Ca3La3Sn4 (Amm2)

The starting structure is a calculated one from the Alexandria database (agm005686448).

Method
The geometry is from r2SCAN (our DFT code, 500 eV cutoff) under symmetry constraints. Values from PBEsol (our DFT code), the machine-learned potential SevenNet-0 and the hybrid HSE06 (our DFT code) follow a separate relaxation.

Computing times, on virtual CPUs of a shared AMD EPYC server
Method | k-points | One run
r2SCAN (our DFT code) | 7×4×4 | 2.6 min on 1 CPU
r2SCAN (VASP) | 7×4×4 | not given
PBEsol (our DFT code) | 7×4×4 | 91 s on 1 CPU
MS1 (VASP) | 7×4×4 | not given
r2SCAN+D3(BJ)-ATM+SOC (our DFT code) | 7×4×4 | 4 min on 2 CPUs
HSE06 (our DFT code) | 7×4×4 | 2.3 min on 6 CPUs
SevenNet-0 | n/a | under 1 s on 1 CPU
One run is the wall time to compute the 10-atom cell from scratch, at fixed geometry with those k-points, plus any analysis of its bands, orbitals and charges, which differs between methods.

HSE06 tends to make a metal's bands too wide and its moments too large, so a GGA is often nearer to measurement. The density of states is a broadened average over interpolated bands, and can be 20% or more from the value at the Fermi level itself.

Structure
The crystal is orthorhombic (Amm2). Its primitive cell in POSCAR format:
Ca3La3Sn4
1.0
4.7628 0 0
0 5.8455 5.8376
0 -5.8455 5.8376
Ca Sn La
3 4 3
Direct
0 0.0005 0.0005
0.5 0.3253 0.8273
0.5 0.8273 0.3253
0.5 0.2027 0.2027
0.5 0.4506 0.4506
0.5 0.9508 0.7023
0.5 0.7023 0.9508
0 0.6556 0.6556
0 0.5005 0.1513
0 0.1513 0.5005

Stability
At 0 K, PBEsol finds no imaginary vibration at the zone centre.

Properties
Property | Method and value
Formation energy (eV/atom) | r2SCAN gives −0.837, PBEsol gives −0.756, SevenNet-0 gives −0.740, HSE06 gives −0.822
Bulk modulus (GPa) | PBEsol gives 48, SevenNet-0 gives 42, HSE06 gives 47
Density of states within 0.4 eV of E_F (states/eV per atom) | r2SCAN gives 0.56, PBEsol gives 0.65, HSE06 gives 0.47
Shear modulus (GPa) | PBEsol gives 34, SevenNet-0 gives 14, HSE06 gives 36